Relaxed structures: Be12Ti

One point defect at a time was put into Be12Ti: Be vacancy (10-fold site); Be vacancy (12-fold site). The perfect cell has 26 atoms. Its lattice was held, and the atoms relaxed.

Be12Ti (C2/m), relaxed in PBEsol (GPAW):
{"group": "C2/m", "cell": {"a": 8.418, "b": 7.315, "c": 4.165, "beta": 119.66}, "sites": [["Be", "4e", 0.25, 0.25, 0], ["Be", "4f", 0.25, 0.25, 0.5], ["Be", "4g", 0, 0.3507, 0], ["Be", "4h", 0, 0.2165, 0.5], ["Be", "4i", 0.1492, 0.5, 0.6494], ["Be", "4i", 0.2165, 0, 0.7164], ["Ti", "2a", 0, 0, 0]]}

A neutral Be vacancy (10-fold site) in Be12Ti (C2/m), 26-atom cell, relaxed in PBEsol (GPAW):
25
Lattice="-3.6577 3.6577 2.0827 3.6577 3.6577 2.0827 3.6577 3.6577 -6.2481" pbc="T T T"
Be 3.655 5.229 -4.192
Ti 7.255 7.265 -4.178
Be 2.065 3.65 -4.142
Be 1.829 5.487 -3.124
Be 5.487 5.487 -3.124
Be 5.449 9.153 -3.116
Be 1.121 3.664 -2.058
Be 0.003 5.744 -2.056
Be 1.593 7.323 -2.106
Be 3.638 8.398 -2.119
Be 3.677 6.233 -2.046
Be -1.81 5.494 -1.004
Be 1.867 5.477 -1.049
Be -0.034 2.575 0.021
Be 2.093 3.638 -0.043
Be 0.034 4.74 -0.021
Ti 0.06 7.366 0.012
Be 3.692 5.248 0.059
Be 2.603 7.317 0.074
Be 1.81 1.822 1.004
Be 1.829 5.487 1.041
Be 1.054 3.656 2.009
Be -0.034 5.725 2.024
Be -1.121 3.651 2.058
Be 1.565 7.335 2.126

A neutral Be vacancy (12-fold site) in Be12Ti (C2/m), 26-atom cell, relaxed in PBEsol (GPAW):
25
Lattice="-3.6577 3.6577 2.0827 3.6577 3.6577 2.0827 3.6577 3.6577 -6.2481" pbc="T T T"
Be 2.064 3.667 -4.181
Be 3.658 5.206 -4.174
Be 1.84 1.859 -3.104
Be 1.817 5.487 -3.138
Be 1.082 3.673 -2.064
Be 0 5.768 -2.076
Be 3.658 6.21 -2.118
Be 1.593 7.324 -2.099
Ti 3.658 3.658 -2.038
Be 3.658 8.363 -1.972
Be 1.84 9.144 -1.055
Be 1.817 5.516 -1.021
Be 0 4.724 -0.072
Be 0 2.56 0.031
Be 2.04 3.691 0.012
Be 3.658 5.227 0.006
Be 2.576 7.331 0.019
Be -1.789 5.507 1.051
Be 1.789 5.507 1.051
Ti 3.658 3.66 2.037
Be -1.104 3.613 2.051
Be 1.104 3.613 2.051
Be 1.617 7.349 2.095
Be -1.779 5.473 3.107
Be 1.779 5.473 3.107
